Relaxed structures: CsKBrI

In CsKBrI, a fraction x of the Br atoms was replaced by Cl. Every composition used one cell of 12 atoms with 3 of these sites, and the atoms and the lattice relaxed.

CsKBrI (R3m), relaxed in LDA (SIESTA):
{"group": "R3m", "cell": {"a": 4.84, "c": 23.884}, "sites": [["Br", "3a", 0, 0, 0.2466], ["Cs", "3a", 0, 0, 0.9998], ["I", "3a", 0, 0, 0.7652], ["K", "3a", 0, 0, 0.5114]]}

Cs3K3Br2ClI3 (Cm), relaxed in PBEsol (our DFT code):
{"group": "Cm", "cell": {"a": 8.571, "b": 14.841, "c": 8.713, "beta": 109.15}, "sites": [["Br", "4b", 0.2478, 0.3338, 0.7431], ["Cl", "2a", 0.248, 0, 0.7446], ["Cs", "2a", 0.0065, 0, 0.9978], ["Cs", "4b", 0.4949, 0.1631, 0.9957], ["I", "2a", 0.2639, 0.5, 0.2917], ["I", "4b", 0.2641, 0.1693, 0.292], ["K", "2a", 0.0036, 0.5, 0.5359], ["K", "4b", 0.0167, 0.1625, 0.5376]]}

Cs3K3Br2ClI3 (Cm), relaxed in LDA (SIESTA):
{"group": "Cm", "cell": {"a": 8.314, "b": 14.385, "c": 8.398, "beta": 109.26}, "sites": [["Br", "4b", 0.2464, 0.3342, 0.7384], ["Cl", "2a", 0.2468, 0, 0.7426], ["Cs", "2a", 0.0061, 0, 0.9988], ["Cs", "4b", 0.4945, 0.1634, 0.9937], ["I", "2a", 0.263, 0.5, 0.2953], ["I", "4b", 0.2663, 0.1709, 0.2955], ["K", "2a", 0.0025, 0.5, 0.5362], ["K", "4b", 0.0181, 0.1618, 0.5394]]}

Cs3K3BrCl2I3 (Cm), relaxed in PBEsol (our DFT code):
{"group": "Cm", "cell": {"a": 8.497, "b": 14.713, "c": 8.667, "beta": 109.08}, "sites": [["Br", "2a", 0.0811, 0.5, 0.7427], ["Cl", "4b", 0.0813, 0.1672, 0.7445], ["Cs", "2a", 0.3229, 0, 0.9908], ["Cs", "4b", 0.3348, 0.3297, 0.9934], ["I", "2a", 0.0978, 0, 0.2922], ["I", "4b", 0.0972, 0.3363, 0.2918], ["K", "2a", 0.3555, 0.5, 0.5419], ["K", "4b", 0.3426, 0.1709, 0.54]]}

Cs3K3BrCl2I3 (Cm), relaxed in LDA (SIESTA):
{"group": "Cm", "cell": {"a": 8.234, "b": 14.258, "c": 8.366, "beta": 109.12}, "sites": [["Br", "2a", 0.0799, 0.5, 0.737], ["Cl", "4b", 0.0805, 0.1676, 0.742], ["Cs", "2a", 0.3223, 0, 0.9872], ["Cs", "4b", 0.3345, 0.3301, 0.9935], ["I", "2a", 0.1012, 0, 0.2957], ["I", "4b", 0.097, 0.3379, 0.2951], ["K", "2a", 0.3578, 0.5, 0.5441], ["K", "4b", 0.3419, 0.1716, 0.5409]]}

CsKClI (R3m), relaxed in r2SCAN (our DFT code):
{"group": "R3m", "cell": {"a": 4.932, "c": 24.773}, "sites": [["Cl", "3a", 0, 0, 0.7526], ["Cs", "3a", 0, 0, 0.0039], ["I", "3a", 0, 0, 0.2352], ["K", "3a", 0, 0, 0.4852]]}

CsKClI (R3m), relaxed in PBEsol (our DFT code):
{"group": "R3m", "cell": {"a": 4.861, "c": 24.456}, "sites": [["Cl", "3a", 0, 0, 0.2481], ["Cs", "3a", 0, 0, 0.9963], ["I", "3a", 0, 0, 0.764], ["K", "3a", 0, 0, 0.5147]]}

CsKClI (started in R3m), relaxed in LDA (SIESTA):
{"group": "Cm", "cell": {"a": 8.158, "b": 4.708, "c": 8.329, "beta": 109.07}, "sites": [["Cl", "2a", 0.2532, 0.5, 0.259], ["Cs", "2a", 0.0043, 0, 0.0126], ["I", "2a", 0.235, 0, 0.7051], ["K", "2a", 0.4846, 0, 0.4543]]}
